GaAlAsBi (Pmm2)

The starting structure is that of GaAs (F-43m), with 1/2 of the Ga replaced by Al and 1/2 of the As replaced by Bi in one ordered arrangement.

Structure relaxed by PBE in the program VASP. Also run on that structure: the hybrid PBEsol0 (VASP). Relaxed separately: the machine-learned potential PET-OMAD-S and r2SCAN (GPAW).

Computing times, on virtual CPUs of a shared server
Method | k-points | One run
PBE (VASP) | 7×7×5 | not given
r2SCAN (GPAW) | 7×7×5 | 84 s on 2 CPUs
PBEsol0 (VASP) | 4×4×3 | not given
PET-OMAD-S | n/a | under 1 s on 1 CPU
One run is the wall time to compute the 4-atom cell from scratch, at fixed geometry with those k-points, plus any analysis of its bands, orbitals and charges, which differs between methods.

Spin-orbit coupling is left out of the properties listed below, though the crystal holds Bi. A review of the runs doubts the band gap from PBEsol0 (VASP), as the k-mesh, or the interpolation on it, may be too coarse.

data_GaAlAsBi
_symmetry_space_group_name_H-M 'Pmm2'
_symmetry_Int_Tables_number 25
_cell_length_a 4.294
_cell_length_b 4.306
_cell_length_c 6.108
_cell_angle_alpha 90
_cell_angle_beta 90
_cell_angle_gamma 90
loop_
_atom_site_label
_atom_site_fract_x
_atom_site_fract_y
_atom_site_fract_z
Al1 0 0 0.9745
Ga1 0.5 0.5 0.5243
As1 0.5 0 0.7522
Bi1 0 0.5 0.249

At 0 K, PBE finds no imaginary vibration at the zone centre.

Property | PBE | PBEsol0 | PET-OMAD-S | r2SCAN
Band gap (eV) | 0.00 | 0.59 | n/a | 0.00
Formation energy (eV/atom) | −0.126 | n/a | −0.085 | −0.219
Volume per atom (Å³) | 28.23 | n/a | 27.04 | 27.19
Bulk modulus (GPa) | 48 | n/a | 51 | n/a
Highest TO phonon at Γ (cm⁻¹) | 308 | n/a | 315 | n/a

It has no band gap in PBE. Local-orbital PBE+D4 in the program CP2K has no result, as it failed a test of convergence.